Relaxed structures: Ru5Rh4Pt

One point defect at a time was put into Ru5Rh4Pt: Ru vacancy (site 3 of 5); Ru-on-Rh antisite (next to 2 Pt, 4 Rh and 6 Ru). The perfect cell has 40 atoms. Its lattice was held, and the atoms relaxed.

A neutral Ru vacancy (site 3 of 5) in Ru5Rh4Pt (Pm), 40-atom cell, relaxed in r2SCAN:
39
Lattice="4.3036 -5.4141 0 -4.3036 -5.4141 0 0 1.3535 -11.8213" pbc="T T T"
Ru 0.002 -8.127 -11.045
Ru 0 -5.409 -11.047
Ru -0.002 -2.712 -11.045
Ru 0 0.005 -11.047
Rh -2.152 -6.753 -10.314
Rh 2.152 -6.785 -10.305
Rh -2.152 -4.063 -10.29
Rh 2.152 -4.057 -10.282
Ru 0.004 -9.478 -8.745
Ru -0.002 -6.765 -8.747
Ru -0.004 -4.064 -8.745
Ru 0.002 -1.351 -8.747
Rh -2.152 -5.417 -7.913
Rh 2.152 -5.419 -7.927
Rh -2.152 -2.705 -7.916
Rh 2.152 -2.707 -7.928
Pt -0.003 -8.12 -6.322
Pt -0.011 -5.413 -6.319
Pt 0.003 -2.706 -6.322
Pt 0.011 0.001 -6.319
Rh 2.152 -6.765 -5.459
Rh 2.152 -4.062 -5.455
Rh -2.152 -6.754 -5.408
Rh -2.152 -4.071 -5.405
Rh 0.021 -9.486 -3.847
Rh -0.021 -6.756 -3.848
Rh -0.021 -4.072 -3.847
Rh 0.021 -1.342 -3.848
Ru 2.152 -5.413 -3.108
Ru -2.152 -2.708 -3.104
Ru 2.152 -2.709 -3.103
Ru 0 -8.119 -1.581
Ru -0.006 -5.414 -1.604
Ru 0 -2.705 -1.581
Ru 0.006 0 -1.604
Ru -2.152 -6.761 -0.8
Ru 2.152 -6.757 -0.803
Ru -2.152 -4.066 -0.798
Ru 2.152 -4.073 -0.801

A neutral Ru vacancy (site 3 of 5) in Ru5Rh4Pt (Pm), 40-atom cell, relaxed in PBEsol:
39
Lattice="4.2897 -5.3878 0 -4.2897 -5.3878 0 0 1.347 -11.7465" pbc="T T T"
Ru 0.002 -8.086 -10.975
Ru -0.001 -5.383 -10.977
Ru -0.002 -2.699 -10.975
Ru 0.001 0.004 -10.977
Rh 2.145 -6.751 -10.234
Rh -2.145 -6.721 -10.242
Rh -2.145 -4.043 -10.221
Rh 2.145 -4.037 -10.214
Ru 0.003 -9.431 -8.681
Ru -0.001 -6.733 -8.683
Ru -0.003 -4.043 -8.681
Ru 0.001 -1.346 -8.683
Rh -2.145 -5.391 -7.859
Rh 2.145 -5.392 -7.872
Rh -2.145 -2.693 -7.86
Rh 2.145 -2.693 -7.871
Pt -0.002 -8.081 -6.28
Pt -0.01 -5.387 -6.276
Pt 0.002 -2.693 -6.28
Pt 0.01 0.001 -6.276
Rh -2.145 -6.722 -5.387
Rh 2.145 -6.732 -5.43
Rh -2.145 -4.051 -5.386
Rh 2.145 -4.042 -5.426
Rh 0.02 -9.44 -3.829
Rh -0.019 -6.724 -3.829
Rh -0.02 -4.052 -3.829
Rh 0.019 -1.336 -3.829
Ru 2.145 -5.387 -3.097
Ru -2.145 -2.696 -3.091
Ru 2.145 -2.694 -3.09
Ru 0 -8.08 -1.571
Ru -0.005 -5.388 -1.591
Ru 0 -2.692 -1.571
Ru 0.005 0 -1.591
Ru -2.145 -6.729 -0.797
Ru 2.145 -6.727 -0.798
Ru 2.145 -4.051 -0.796
Ru -2.145 -4.046 -0.795

A neutral Ru-on-Rh antisite (next to 2 Pt, 4 Rh and 6 Ru) in Ru5Rh4Pt (Pm), 40-atom cell, relaxed in r2SCAN:
40
Lattice="4.3036 -5.4141 0 -4.3036 -5.4141 0 0 1.3535 -11.8213" pbc="T T T"
Ru 0 -8.122 -11.051
Ru 0 -2.708 -11.053
Ru 0 -5.408 -11.042
Ru 0 -0.004 -11.042
Rh -2.15 -6.77 -10.287
Rh 2.15 -6.77 -10.287
Rh -2.154 -4.061 -10.285
Rh 2.154 -4.061 -10.285
Ru 0 -9.473 -8.743
Ru 0 -6.765 -8.747
Ru 0 -4.061 -8.746
Ru 0 -1.357 -8.749
Rh -2.154 -5.414 -7.919
Rh 2.154 -5.414 -7.919
Rh -2.153 -2.708 -7.918
Rh 2.153 -2.708 -7.918
Pt 0 -8.123 -6.331
Pt 0 -5.414 -6.337
Pt 0 -2.707 -6.338
Pt 0 0 -6.33
Rh -2.152 -6.767 -5.448
Rh 2.152 -6.767 -5.448
Rh -2.165 -4.059 -5.438
Rh 2.165 -4.059 -5.438
Ru 0 -9.474 -3.864
Rh 0 -6.778 -3.876
Rh 0 -4.06 -3.875
Rh 0 -1.342 -3.876
Ru -2.164 -5.412 -3.095
Ru 2.164 -5.412 -3.095
Ru -2.164 -2.709 -3.095
Ru 2.164 -2.709 -3.095
Ru 0 -8.128 -1.577
Ru 0 -5.412 -1.569
Ru 0 -2.706 -1.57
Ru 0 0.009 -1.576
Ru -2.152 -6.768 -0.791
Ru 2.152 -6.768 -0.791
Ru -2.15 -4.062 -0.791
Ru 2.15 -4.062 -0.791

A neutral Ru-on-Rh antisite (next to 2 Pt, 4 Rh and 6 Ru) in Ru5Rh4Pt (Pm), 40-atom cell, relaxed in PBEsol:
40
Lattice="4.2897 -5.3878 0 -4.2897 -5.3878 0 0 1.347 -11.7465" pbc="T T T"
Ru 0 -8.083 -10.979
Ru 0 -5.382 -10.971
Ru 0 -2.695 -10.98
Ru 0 -0.004 -10.971
Rh -2.143 -6.737 -10.218
Rh 2.143 -6.737 -10.218
Rh -2.147 -4.041 -10.216
Rh 2.147 -4.041 -10.216
Ru 0 -9.428 -8.68
Ru 0 -6.733 -8.683
Ru 0 -4.042 -8.682
Ru 0 -1.35 -8.685
Rh -2.146 -5.388 -7.865
Rh 2.146 -5.388 -7.865
Rh -2.146 -2.694 -7.865
Rh 2.146 -2.694 -7.865
Pt 0 -8.084 -6.288
Pt 0 -5.388 -6.294
Pt 0 -2.694 -6.295
Pt 0 0.001 -6.287
Rh -2.145 -6.734 -5.421
Rh 2.145 -6.734 -5.421
Rh -2.156 -4.04 -5.413
Rh 2.156 -4.04 -5.413
Rh 0 -6.744 -3.856
Rh 0 -4.041 -3.855
Rh 0 -1.337 -3.855
Ru 0 -9.428 -3.847
Ru -2.157 -5.385 -3.083
Ru 2.157 -5.385 -3.083
Ru -2.157 -2.696 -3.083
Ru 2.157 -2.696 -3.083
Ru 0 -8.088 -1.565
Ru 0 -5.386 -1.558
Ru 0 -2.693 -1.559
Ru 0 0.008 -1.564
Ru -2.145 -6.735 -0.787
Ru 2.145 -6.735 -0.787
Ru -2.144 -4.042 -0.787
Ru 2.144 -4.042 -0.787
